Ru3IrCu3Al (R3m)

The starting structure is that of Cu3Al (Fm-3m), with half of the Al replaced by Ir and half of the Cu replaced by Ru in one ordered arrangement.

Method
VASP relaxed the cell in PBE, with PBE PAW potentials (Al, Cu, Ru_pv, Ir), a 500 eV cutoff, Gaussian smearing of 0.1 eV. A copy was also relaxed with the machine-learned potential PET-OMat-S.

Computing times, on virtual CPUs of a shared server
Method | k-points | One run
PBE (VASP) | 10×10×10 | 2.2 min on 6 CPUs
PET-OMat-S | n/a | under 1 s on 1 CPU
One run is the wall time to compute the 8-atom cell from scratch, at fixed geometry with those k-points, plus any analysis of its bands, orbitals and charges, which differs between methods.

A machine-learned potential finds that this structure, once disturbed, distorts and gains at least 92 meV per atom. The density of states is a broadened average over interpolated bands, and can be 20% or more from the value at the Fermi level itself.

Structure
The crystal is trigonal (R3m). Its primitive cell in POSCAR format:
Ru3IrCu3Al
1.0
-4.2587 0 0
2.1294 -3.6882 0
2.1294 1.2294 6.8491
Al Cu Ru Ir
1 3 3 1
Direct
0.9985 0.9992 0.9977
0.2649 0.6325 0.8974
0.5087 0.7543 0.263
0.2334 0.1167 0.3501
0.4935 0.2467 0.7402
0.7594 0.8797 0.6391
0.7442 0.3721 0.1163
0.9975 0.4987 0.4962

Stability
At 0 K, PET-OMat-S finds it unstable against strain. In PBE it is unstable against its elements.

Properties
Property | Method and value
Formation energy (eV/atom) | PBE gives 0.107, PET-OMat-S gives 0.113
Volume per atom (Å³) | PBE gives 13.45, PET-OMat-S gives 13.43
Density of states at E_F (states/eV per atom) | PBE gives 1.00

It has no band gap in PBE, and the states at the Fermi level are mainly Ru d and Ir d.